Crystal record: Cr2Ru5Rh5 (P-4m2)

This crystal was modelled from CrRh5 (P4/mmm) by making a 1 + 1 superlattice of Rh and Ru (110) planes ({100} on the underlying cubic axes), then rearranging the Ru and Rh atoms into a pattern of space group P-4m2.

How was it computed?
The geometry is from r2SCAN (VASP, 450 eV cutoff) under symmetry constraints. Values from PBEsol (Quantum ESPRESSO) follow a separate relaxation.

Computing times, on virtual CPUs of a shared Intel Xeon server
Method | k-points | One run
r2SCAN (VASP) | 8×8×3 | not given
r2SCAN (GPAW) | 8×8×3 | 6.6 min on 8 CPUs
PBEsol (Quantum ESPRESSO) | 8×8×3 | not given
v2-sregTM (VASP) | 8×8×3 | not given
One run is the wall time to compute the 12-atom cell from scratch, at fixed geometry with those k-points, plus any analysis of its bands, orbitals and charges, which differs between methods.

The properties listed below are for a state with no moment on Cr. The density of states is a broadened average over interpolated bands, and can be 20% or more from the value at the Fermi level itself. The k-mesh alone can make changes of about 3% in the density of states, so its trend here is hardly resolved.

Where are the atoms?
The crystal is tetragonal, P-4m2 (No. 115), with a = 3.780 Å, c = 11.172 Å. Its sites are Cr 2g (1/2, 0, 0.0006); Ru 1d (0, 0, 1/2), 2g (0, 1/2, 0.3322), 2f (1/2, 1/2, 0.1553); Rh 1c (1/2, 1/2, 1/2), 2g (1/2, 0, 0.3297), 2e (0, 0, 0.1563).

What does the calculation predict?
Property | Method and value
Formation energy (eV/atom) | r2SCAN gives 0.101, PBEsol gives 0.041
Volume per atom (Å³) | r2SCAN gives 13.31, PBEsol gives 13.09
Density of states within 0.4 eV of E_F (states/eV per atom) | r2SCAN gives 1.13, PBEsol gives 1.14

It has no band gap in r2SCAN, and the states at the Fermi level are mainly Ru d and Rh d. The machine-learned potential SevenNet-0 has no result, as it relaxes the crystal to another structure.

What is known of its stability?
In r2SCAN another ordering, of space group P4mm, lies 2 meV/atom lower.